Computed properties of Ga5AlN5Sb (P3m1)

This crystal was built from Ga5AlAs5Sb (P3m1; itself made from GaAs by substitution) by replacing As by N.

PBEsol: plane-wave DFT, gave the structure
PET-OMat-S: machine-learned potential, relaxed for itself

Computing times, on virtual CPUs of a shared Intel Xeon (Granite Rapids) server
Method | k-points | One run
PBEsol | 11×11×2 | 1.9 min on 1 CPU
HSE03 | 6×6×1 | 2.3 min on 4 CPUs
PET-OMat-S | n/a | under 1 s on 1 CPU
One run is the wall time to compute the 12-atom cell from scratch, at fixed geometry with those k-points, plus any analysis of its bands, orbitals and charges, which differs between methods.

An atom moved by 1.3 Å as the cell relaxed, so its bonds may not be those that it was built with. A machine-learned potential finds that this structure, once disturbed, distorts and gains at least 5 meV per atom. The density of states is a broadened average over interpolated bands, and can be 20% or more from the value at the Fermi level itself. PBEsol: This metal's shear constants change too much with the k-mesh or smearing to give.

Method | Formation energy (eV/atom) | Volume per atom (Å³) | Density of states within 0.4 eV of E_F (states/eV per atom) | Highest phonon at Γ (cm⁻¹)
PBEsol | −0.547 | 13.62 | 0.11 | 760
PET-OMat-S | −0.506 | 14.07 | n/a | 736

It has no band gap in PBEsol, and the states at the Fermi level are mainly Sb p and Ga p.

At 0 K, PBEsol finds it unstable against strain.

Trigonal, P3m1 (No. 156), with a = 3.159 Å, c = 18.910 Å
Al 1b (1/3, 2/3, 0.3255)
Ga 1c (2/3, 1/3, 0.1913), 1b (1/3, 2/3, 0.5993), 1c (2/3, 1/3, 0.4605), 1b (1/3, 2/3, 0.0537), 1c (2/3, 1/3, 0.9140)
N 1b (1/3, 2/3, 0.1570), 1c (2/3, 1/3, 0.2949), 1b (1/3, 2/3, 0.4256), 1c (2/3, 1/3, 0.5637), 1c (2/3, 1/3, 0.0198)
Sb 1b (1/3, 2/3, 0.7427)